Crystal record: LuAs2O4Cl (P4/mmm)

This crystal was derived from LuSb2O4Cl (P4/mmm) by replacing Sb by As.

Method
Our DFT code relaxed the cell in HSE06, with our DFT code's soft PAW datasets, plane waves to 420 eV, Gaussian smearing of 0.1 eV. A copy was also relaxed with r2SCAN (our DFT code) and the machine-learned potential MACE-MPA-0.

Computing times, on virtual CPUs of a shared AMD EPYC server
Method | k-points | One run
HSE06 (our DFT code) | 10×10×5 | 42 s on 8 CPUs
HSE06 (VASP) | 4×4×2 | not given
r2SCAN (our DFT code) | 10×10×5 | 48 s on 1 CPU
r2SCAN+D3(BJ)-ATM (our DFT code) | 10×10×5 | 73 s on 1 CPU
r2SCANh+SOC (our DFT code) | 6×6×3 | 70 s on 8 CPUs
MACE-MPA-0 | n/a | under 1 s on 1 CPU
One run is the wall time to compute the 8-atom cell from scratch, at fixed geometry with those k-points, plus any analysis of its bands, orbitals and charges, which differs between methods. Semilocal runs correct the energies, forces and stresses of HSE06 (VASP) for a coarse k-mesh, and a single run's time leaves them out.

A machine-learned potential finds that this structure, once disturbed, distorts and gains at least 157 meV per atom.

Structure
data_LuAs2O4Cl
_symmetry_space_group_name_H-M 'P4/mmm'
_symmetry_Int_Tables_number 123
_cell_length_a 3.593
_cell_length_b 3.593
_cell_length_c 8.438
_cell_angle_alpha 90
_cell_angle_beta 90
_cell_angle_gamma 90
loop_
_atom_site_label
_atom_site_fract_x
_atom_site_fract_y
_atom_site_fract_z
O1 0 0.5 0.166
Cl1 0 0 0.5
As1 0.5 0.5 0.2746
Lu1 0 0 0

Stability
At 0 K, PBEsol in our DFT code finds it unstable, with imaginary vibration at the zone centre (down to 164i cm⁻¹).

Properties
Property | Method and value
Band gap (eV) | HSE06 gives 1.37, r2SCAN gives 0.81
Formation energy (eV/atom) | HSE06 gives −1.750, r2SCAN gives −1.880, MACE-MPA-0 gives −1.890
Volume per atom (Å³) | HSE06 gives 13.62, r2SCAN gives 13.67, MACE-MPA-0 gives 13.83
Harmonic-mean electron mass (m_e) | r2SCAN gives 0.275
Harmonic-mean hole mass (m_e) | r2SCAN gives 1.09
Highest TO phonon at Γ (cm⁻¹) | MACE-MPA-0 gives 557

In HSE06 the gap is indirect; the valence edge is mainly Cl p, O p and As s; the conduction edge is mainly As p. Local-orbital WC in the program PySCF disagrees on the band gap, giving 0.44 eV. PBEsol in our DFT code disagrees on the band gap, giving 0.44 eV.